Relaxed structures: Ge3Si3N8

One point defect at a time was put into Ge3Si3N8: N vacancy (next to 3 Ge and 1 Si); Si vacancy (4-fold site); Si-on-Ge antisite. The perfect cell has 28 atoms. Its lattice was held, and the atoms relaxed.

A neutral N vacancy (next to 3 Ge and 1 Si) in Ge3Si3N8 (R-3m), 28-atom cell, relaxed in PBE (Quantum ESPRESSO):
27
Lattice="-5.696 0 0 -2.848 -4.9329 0 0 3.2886 9.2974" pbc="T T T"
Si -2.848 -1.644 0.532
N -2.848 -3.355 1.113
N -4.33 -0.789 1.113
N -1.366 -0.789 1.113
Ge -5.696 -1.658 2.347
Ge -4.26 0.829 2.347
Ge -1.436 0.829 2.347
N -5.696 0 3.412
N -7.06 -2.501 3.542
N -4.332 -2.501 3.542
N -2.848 0.069 3.542
Si -2.848 -1.644 4.109
Si -2.848 1.644 4.667
Si -5.696 0 5.206
N -5.696 -1.72 5.774
N -4.207 0.86 5.774
N -1.489 0.86 5.774
N -2.848 -1.644 5.876
Ge -7.12 -2.466 6.969
Ge -4.272 -2.466 6.969
Ge -2.848 0 6.969
N -2.848 1.644 8.056
N -7.192 -0.864 8.16
N -4.2 -0.864 8.16
N -5.696 1.727 8.16
Si -5.696 0 8.727
Si -2.848 -1.644 9.284

A neutral Si-on-Ge antisite in Ge3Si3N8 (R-3m), 28-atom cell, relaxed in PBE (Quantum ESPRESSO):
{"group": "C2/m", "cell": {"a": 9.866, "b": 5.696, "c": 9.862, "beta": 109.48}, "sites": [["Ge", "2a", 0, 0, 0], ["Ge", "4e", 0.25, 0.25, 0], ["Ge", "4f", 0.25, 0.25, 0.5], ["N", "4i", 0.1224, 0.5, 0.3847], ["N", "4i", 0.1267, 0, 0.8807], ["N", "4i", 0.1319, 0.5, 0.8717], ["N", "4i", 0.1337, 0, 0.372], ["N", "8j", 0.1241, 0.2673, 0.6236], ["N", "8j", 0.1312, 0.2386, 0.1298], ["Si", "2d", 0, 0.5, 0.5], ["Si", "4i", 0.0609, 0, 0.6874], ["Si", "4i", 0.0631, 0.5, 0.1913], ["Si", "4i", 0.2473, 0.5, 0.7484]]}
